Computed properties of Mg2ZnSe2Te (P-3m1)

Mg2ZnSe2Te was modelled from Cd2ZnSe2Te (P-3m1; itself made from CdSe by substitution) by replacing Cd by Mg.

Structure relaxed by r2SCAN in the program VASP. Relaxed separately: PBEsol (GPAW) and the machine-learned potential PET-OMat-S.

Computing times, on virtual CPUs of a shared server
Method | k-points | One run
r2SCAN (VASP) | 11×11×4 | not given
r2SCAN (GPAW) | 11×11×4 | 7.9 min on 6 CPUs
PBEsol (GPAW) | 11×11×4 | 4.7 min on 2 CPUs
PET-OMat-S | n/a | under 1 s on 1 CPU
One run is the wall time to compute the 6-atom cell from scratch, at fixed geometry with those k-points, plus any analysis of its bands, orbitals and charges, which differs between methods.

A machine-learned potential finds that this structure, once disturbed, distorts and gains at least 51 meV per atom. The density of states is a broadened average over interpolated bands, and can be 20% or more from the value at the Fermi level itself.

The crystal is trigonal, P-3m1 (No. 164), with a = 3.945 Å, c = 9.673 Å. Its sites are Zn 1b (0, 0, 1/2); Se 2d (1/3, 2/3, 0.347); Mg 2d (2/3, 1/3, 0.185); Te 1a (0, 0, 0).

Property | Method and value
Formation energy (eV/atom) | r2SCAN gives −0.937, PBEsol gives −0.784, PET-OMat-S gives −0.776
Volume per atom (Å³) | r2SCAN gives 21.73, PBEsol gives 21.32, PET-OMat-S gives 22.26
Density of states at E_F (states/eV per atom) | r2SCAN gives 0.05, PBEsol gives 0.11

It has no band gap in r2SCAN.

At 0 K, PET-OMat-S finds it unstable against strain.